Relaxed structures: W2Mo3

Films of W2Mo3 with (110) faces were cut to different thicknesses. Each has the bulk's composition, and bare surfaces. The in-plane lattice was held at the bulk's, and all atoms relaxed.

W2Mo3 (I4/mmm), relaxed in r2SCAN:
{"group": "I4/mmm", "cell": {"a": 3.157, "c": 15.786}, "sites": [["Mo", "2a", 0, 0, 0], ["Mo", "4e", 0, 0, 0.2], ["W", "4e", 0, 0, 0.3998]]}

W2Mo3 (I4/mmm), relaxed in PBEsol:
{"group": "I4/mmm", "cell": {"a": 3.138, "c": 15.702}, "sites": [["Mo", "2a", 0, 0, 0], ["Mo", "4e", 0, 0, 0.2001], ["W", "4e", 0, 0, 0.3998]]}

W2Mo3 (I4/mmm), relaxed in r2SCAN+SOC:
{"group": "I4/mmm", "cell": {"a": 3.158, "c": 15.787}, "sites": [["Mo", "2a", 0, 0, 0], ["Mo", "4e", 0, 0, 0.2001], ["W", "4e", 0, 0, 0.3998]]}

The (110) surface of W2Mo3 (I4/mmm), 4.4 Å film, relaxed in r2SCAN:
10
Lattice="4.4651 0 0 -2.2325 7.8933 0 0 0 15.2191" pbc="T T F"
Mo 2.233 0 6.561
W 0 1.572 6.629
Mo 2.233 3.167 6.588
Mo 0 4.726 6.588
W 2.233 6.322 6.629
W 2.233 1.572 8.591
Mo 0 3.167 8.631
Mo 2.233 4.726 8.631
W 0 6.322 8.591
Mo 0 0 8.658

The (110) surface of W2Mo3 (I4/mmm), 4.4 Å film, relaxed in PBEsol:
10
Lattice="4.4381 0 0 -2.2191 7.8508 0 0 0 15.2191" pbc="T T F"
Mo 2.219 0 6.568
W 0 1.562 6.627
Mo 2.219 3.153 6.594
Mo 0 4.698 6.594
W 2.219 6.289 6.627
W 2.219 1.562 8.592
Mo 0 3.153 8.625
Mo 2.219 4.698 8.625
W 0 6.289 8.592
Mo 0 0 8.651

The (110) surface of W2Mo3 (I4/mmm), 4.4 Å film, relaxed in r2SCAN+SOC:
10
Lattice="4.4655 0 0 -2.2327 7.8935 0 0 0 15.2191" pbc="T T F"
Mo 2.233 0 6.56
W 0 1.571 6.627
Mo 2.233 3.169 6.586
Mo 0 4.724 6.586
W 2.233 6.322 6.627
W 2.233 1.571 8.592
Mo 0 3.169 8.633
Mo 2.233 4.724 8.633
W 0 6.322 8.592
Mo 0 0 8.66

The (110) surface of W2Mo3 (I4/mmm), 6.7 Å film, relaxed in r2SCAN:
15
Lattice="4.4651 0 0 -2.2325 7.8933 0 0 0 17.4381" pbc="T T F"
Mo 2.233 0 6.549
W 0 1.578 6.586
Mo 2.233 3.151 6.555
Mo 0 4.742 6.555
W 2.233 6.316 6.586
Mo 0 0 8.719
W 2.233 1.581 8.719
Mo 0 3.161 8.719
Mo 2.233 4.732 8.719
W 0 6.313 8.719
Mo 2.233 0 10.889
W 0 1.578 10.852
Mo 2.233 3.151 10.883
Mo 0 4.742 10.883
W 2.233 6.316 10.852

The (110) surface of W2Mo3 (I4/mmm), 6.7 Å film, relaxed in PBEsol:
15
Lattice="4.4381 0 0 -2.2191 7.8508 0 0 0 17.4381" pbc="T T F"
Mo 2.219 0 6.561
W 0 1.569 6.594
Mo 2.219 3.138 6.57
Mo 0 4.713 6.57
W 2.219 6.282 6.594
Mo 0 0 8.719
W 2.219 1.572 8.719
Mo 0 3.146 8.719
Mo 2.219 4.705 8.719
W 0 6.279 8.719
W 0 1.569 10.844
W 2.219 6.282 10.844
Mo 2.219 0 10.877
Mo 2.219 3.138 10.868
Mo 0 4.713 10.868

The (110) surface of W2Mo3 (I4/mmm), 6.7 Å film, relaxed in r2SCAN+SOC:
15
Lattice="4.4655 0 0 -2.2327 7.8935 0 0 0 17.4381" pbc="T T F"
Mo 2.233 0 6.546
W 0 1.577 6.585
Mo 2.233 3.151 6.554
Mo 0 4.742 6.554
W 2.233 6.316 6.585
Mo 0 0 8.719
W 2.233 1.581 8.719
Mo 0 3.163 8.719
Mo 2.233 4.73 8.719
W 0 6.313 8.719
Mo 2.233 0 10.892
W 0 1.577 10.853
Mo 2.233 3.151 10.885
Mo 0 4.742 10.885
W 2.233 6.316 10.853

The (110) surface of W2Mo3 (I4/mmm), 8.9 Å film, relaxed in r2SCAN:
20
Lattice="4.4651 0 0 -2.2325 7.8933 0 0 0 19.6572" pbc="T T F"
Mo 2.233 0 6.536
Mo 2.233 3.158 6.544
Mo 0 4.735 6.544
W 0 1.571 6.577
W 2.233 6.323 6.577
Mo 0 0 8.712
W 2.233 1.58 8.701
Mo 0 3.163 8.705
Mo 2.233 4.73 8.705
W 0 6.314 8.701
Mo 2.233 0 10.946
W 0 1.58 10.956
Mo 2.233 3.163 10.952
Mo 0 4.73 10.952
W 2.233 6.314 10.956
Mo 0 0 13.121
W 2.233 1.571 13.08
Mo 0 3.158 13.113
Mo 2.233 4.735 13.113
W 0 6.323 13.08

The (110) surface of W2Mo3 (I4/mmm), 8.9 Å film, relaxed in PBEsol:
20
Lattice="4.4381 0 0 -2.2191 7.8508 0 0 0 19.6572" pbc="T T F"
Mo 2.219 0 6.557
W 0 1.563 6.592
Mo 2.219 3.144 6.567
Mo 0 4.707 6.567
W 2.219 6.288 6.592
Mo 0 0 8.72
W 2.219 1.571 8.71
Mo 0 3.147 8.715
Mo 2.219 4.704 8.715
W 0 6.279 8.71
Mo 2.219 0 10.937
W 0 1.571 10.948
Mo 2.219 3.147 10.942
Mo 0 4.704 10.942
W 2.219 6.279 10.948
Mo 0 0 13.1
W 2.219 1.563 13.065
Mo 0 3.144 13.09
Mo 2.219 4.707 13.09
W 0 6.288 13.065

The (110) surface of W2Mo3 (I4/mmm), 8.9 Å film, relaxed in r2SCAN+SOC:
20
Lattice="4.4655 0 0 -2.2327 7.8935 0 0 0 19.6572" pbc="T T F"
Mo 2.233 0 6.535
Mo 2.233 3.157 6.542
Mo 0 4.736 6.542
W 0 1.572 6.578
W 2.233 6.321 6.578
Mo 0 0 8.712
W 2.233 1.58 8.7
Mo 0 3.164 8.705
Mo 2.233 4.73 8.705
W 0 6.314 8.7
Mo 2.233 0 10.945
W 0 1.58 10.957
Mo 2.233 3.164 10.952
Mo 0 4.73 10.952
W 2.233 6.314 10.957
Mo 0 0 13.122
W 2.233 1.572 13.079
Mo 0 3.157 13.115
Mo 2.233 4.736 13.115
W 0 6.321 13.079
